Relaxed structures: CaCO3

In CaCO3, every Ca atom was replaced by Mg, Sr, Cd or Ba. Each began in the structure of CaCO3, and the atoms and the lattice relaxed within its symmetry.

CaCO3 (R-3c), relaxed in PBEsol+D3 (SIESTA):
{"group": "R-3c", "cell": {"a": 4.977, "c": 16.76}, "sites": [["C", "6a", 0, 0, 0.25], ["Ca", "6b", 0, 0, 0], ["O", "18e", 0, 0.2616, 0.25]]}

MgCO3 (R-3c), relaxed in PBEsol+D3 (SIESTA):
{"group": "R-3c", "cell": {"a": 4.658, "c": 14.729}, "sites": [["C", "6a", 0, 0, 0.25], ["Mg", "6b", 0, 0, 0], ["O", "18e", 0, 0.2788, 0.75]]}

SrCO3 (R-3c), relaxed in PBEsol (VASP):
{"group": "R-3c", "cell": {"a": 5.206, "c": 18.269}, "sites": [["C", "6a", 0, 0, 0.25], ["O", "18e", 0, 0.2489, 0.75], ["Sr", "6b", 0, 0, 0]]}

SrCO3 (R-3c), relaxed in PBEsol+D3 (SIESTA):
{"group": "R-3c", "cell": {"a": 5.168, "c": 18.232}, "sites": [["C", "6a", 0, 0, 0.25], ["O", "18e", 0, 0.2522, 0.75], ["Sr", "6b", 0, 0, 0]]}

CdCO3 (R-3c), relaxed in PBEsol+D3 (SIESTA):
{"group": "R-3c", "cell": {"a": 4.965, "c": 15.745}, "sites": [["C", "6a", 0, 0, 0.25], ["Cd", "6b", 0, 0, 0], ["O", "18e", 0, 0.2622, 0.25]]}

BaCO3 (R-3c), unstable to distortion according to a learned potential, relaxed in PBEsol (VASP) (doubtful):
{"group": "R-3c", "cell": {"a": 5.385, "c": 19.921}, "sites": [["Ba", "6b", 0, 0, 0], ["C", "6a", 0, 0, 0.25], ["O", "18e", 0, 0.2409, 0.25]]}

BaCO3 (R-3c), unstable to distortion according to a learned potential, relaxed in PBEsol+D3 (SIESTA):
{"group": "R-3c", "cell": {"a": 5.369, "c": 19.706}, "sites": [["Ba", "6b", 0, 0, 0], ["C", "6a", 0, 0, 0.25], ["O", "18e", 0, 0.243, 0.75]]}

SrCO3 (R-3c), held on the lattice of CaCO3, relaxed in PBEsol (VASP):
{"group": "R-3c", "cell": {"a": 5.007, "c": 16.855}, "sites": [["C", "6a", 0, 0, 0.25], ["O", "18e", 0, 0.2558, 0.25], ["Sr", "6b", 0, 0, 0]]}

SrCO3 (R-3c), held on the lattice of CaCO3, relaxed in PBEsol+D3 (SIESTA):
{"group": "R-3c", "cell": {"a": 4.977, "c": 16.759}, "sites": [["C", "6a", 0, 0, 0.25], ["O", "18e", 0, 0.2584, 0.75], ["Sr", "6b", 0, 0, 0]]}
